Relaxed structures: Al2B4N5P

In Al2B4N5P, every Al atom was replaced by Ga or In. Each began in the structure of Al2B4N5P, and the atoms and the lattice relaxed within its symmetry.

Al2B4N5P (P3m1), unstable to distortion according to a learned potential, relaxed in rev-vdW-DF2 (VASP):
{"group": "P3m1", "cell": {"a": 2.604, "c": 23.678}, "sites": [["Al", "1c", "2/3", "1/3", 0.1992], ["Al", "1c", "2/3", "1/3", 0.5973], ["B", "1b", "1/3", "2/3", 0.035], ["B", "1b", "1/3", "2/3", 0.3568], ["B", "1b", "1/3", "2/3", 0.7395], ["B", "1c", "2/3", "1/3", 0.8871], ["N", "1a", 0, 0, 0.0343], ["N", "1a", 0, 0, 0.1651], ["N", "1a", 0, 0, 0.3563], ["N", "1a", 0, 0, 0.7392], ["N", "1a", 0, 0, 0.8866], ["P", "1a", 0, 0, 0.5035]]}

In2B4N5P (P3m1), unstable to distortion according to a learned potential, relaxed in rev-vdW-DF2 (VASP):
{"group": "P3m1", "cell": {"a": 2.6, "c": 26.049}, "sites": [["B", "1b", "1/3", "2/3", 0.0249], ["B", "1b", "1/3", "2/3", 0.3535], ["B", "1b", "1/3", "2/3", 0.7569], ["B", "1c", "2/3", "1/3", 0.8907], ["In", "1c", "2/3", "1/3", 0.211], ["In", "1c", "2/3", "1/3", 0.6092], ["N", "1a", 0, 0, 0.0242], ["N", "1a", 0, 0, 0.1399], ["N", "1a", 0, 0, 0.3532], ["N", "1a", 0, 0, 0.7566], ["N", "1a", 0, 0, 0.8903], ["P", "1a", 0, 0, 0.4894]]}

Ga2B4N5P (P3m1), held on the lattice of Al2B4N5P, relaxed in rev-vdW-DF2 (VASP):
{"group": "P3m1", "cell": {"a": 2.603, "c": 23.774}, "sites": [["B", "1b", "1/3", "2/3", 0.0292], ["B", "1b", "1/3", "2/3", 0.3614], ["B", "1b", "1/3", "2/3", 0.7409], ["B", "1c", "2/3", "1/3", 0.8849], ["Ga", "1c", "2/3", "1/3", 0.2055], ["Ga", "1c", "2/3", "1/3", 0.6025], ["N", "1a", 0, 0, 0.0284], ["N", "1a", 0, 0, 0.1568], ["N", "1a", 0, 0, 0.3613], ["N", "1a", 0, 0, 0.7405], ["N", "1a", 0, 0, 0.8843], ["P", "1a", 0, 0, 0.5043]]}
